Relaxed structures: CaSc2Pt3

In CaSc2Pt3, every Sc atom was replaced by Y, Zr or Hf. Each began in the structure of CaSc2Pt3, and the atoms and the lattice relaxed within its symmetry.

CaSc2Pt3 (P4/mmm), relaxed in N12 (VASP):
{"group": "P4/mmm", "cell": {"a": 3.294, "c": 10.219}, "sites": [["Ca", "1a", 0, 0, 0], ["Pt", "1d", 0.5, 0.5, 0.5], ["Pt", "2h", 0.5, 0.5, 0.1984], ["Sc", "2g", 0, 0, 0.3397]]}

CaY2Pt3 (P4/mmm), relaxed in PBEsol (VASP):
{"group": "P4/mmm", "cell": {"a": 3.444, "c": 10.42}, "sites": [["Ca", "1a", 0, 0, 0], ["Pt", "1d", 0.5, 0.5, 0.5], ["Pt", "2h", 0.5, 0.5, 0.1819], ["Y", "2g", 0, 0, 0.3324]]}

CaY2Pt3 (P4/mmm), relaxed in N12 (VASP):
{"group": "P4/mmm", "cell": {"a": 3.45, "c": 10.453}, "sites": [["Ca", "1a", 0, 0, 0], ["Pt", "1d", 0.5, 0.5, 0.5], ["Pt", "2h", 0.5, 0.5, 0.1808], ["Y", "2g", 0, 0, 0.3328]]}

CaZr2Pt3 (P4/mmm), relaxed in PBEsol (VASP):
{"group": "P4/mmm", "cell": {"a": 3.383, "c": 10.279}, "sites": [["Ca", "1a", 0, 0, 0], ["Pt", "1d", 0.5, 0.5, 0.5], ["Pt", "2h", 0.5, 0.5, 0.2088], ["Zr", "2g", 0, 0, 0.3389]]}

CaZr2Pt3 (P4/mmm), relaxed in N12 (VASP):
{"group": "P4/mmm", "cell": {"a": 3.386, "c": 10.29}, "sites": [["Ca", "1a", 0, 0, 0], ["Pt", "1d", 0.5, 0.5, 0.5], ["Pt", "2h", 0.5, 0.5, 0.2071], ["Zr", "2g", 0, 0, 0.3387]]}

CaHf2Pt3 (P4/mmm), relaxed in PBEsol (VASP):
{"group": "P4/mmm", "cell": {"a": 3.347, "c": 10.298}, "sites": [["Ca", "1a", 0, 0, 0], ["Hf", "2g", 0, 0, 0.34], ["Pt", "1d", 0.5, 0.5, 0.5], ["Pt", "2h", 0.5, 0.5, 0.2105]]}

CaHf2Pt3 (P4/mmm), relaxed in N12 (VASP):
{"group": "P4/mmm", "cell": {"a": 3.349, "c": 10.3}, "sites": [["Ca", "1a", 0, 0, 0], ["Hf", "2g", 0, 0, 0.3399], ["Pt", "1d", 0.5, 0.5, 0.5], ["Pt", "2h", 0.5, 0.5, 0.2096]]}

CaY2Pt3 (P4/mmm), held on the lattice of CaSc2Pt3, relaxed in r2SCAN (VASP):
{"group": "P4/mmm", "cell": {"a": 3.321, "c": 10.295}, "sites": [["Ca", "1a", 0, 0, 0], ["Pt", "1d", 0.5, 0.5, 0.5], ["Pt", "2h", 0.5, 0.5, 0.1725], ["Y", "2g", 0, 0, 0.3309]]}

CaY2Pt3 (P4/mmm), held on the lattice of CaSc2Pt3, relaxed in PBEsol (VASP):
{"group": "P4/mmm", "cell": {"a": 3.291, "c": 10.214}, "sites": [["Ca", "1a", 0, 0, 0], ["Pt", "1d", 0.5, 0.5, 0.5], ["Pt", "2h", 0.5, 0.5, 0.1725], ["Y", "2g", 0, 0, 0.3309]]}

CaY2Pt3 (P4/mmm), held on the lattice of CaSc2Pt3, relaxed in N12 (VASP):
{"group": "P4/mmm", "cell": {"a": 3.294, "c": 10.22}, "sites": [["Ca", "1a", 0, 0, 0], ["Pt", "1d", 0.5, 0.5, 0.5], ["Pt", "2h", 0.5, 0.5, 0.1709], ["Y", "2g", 0, 0, 0.3309]]}
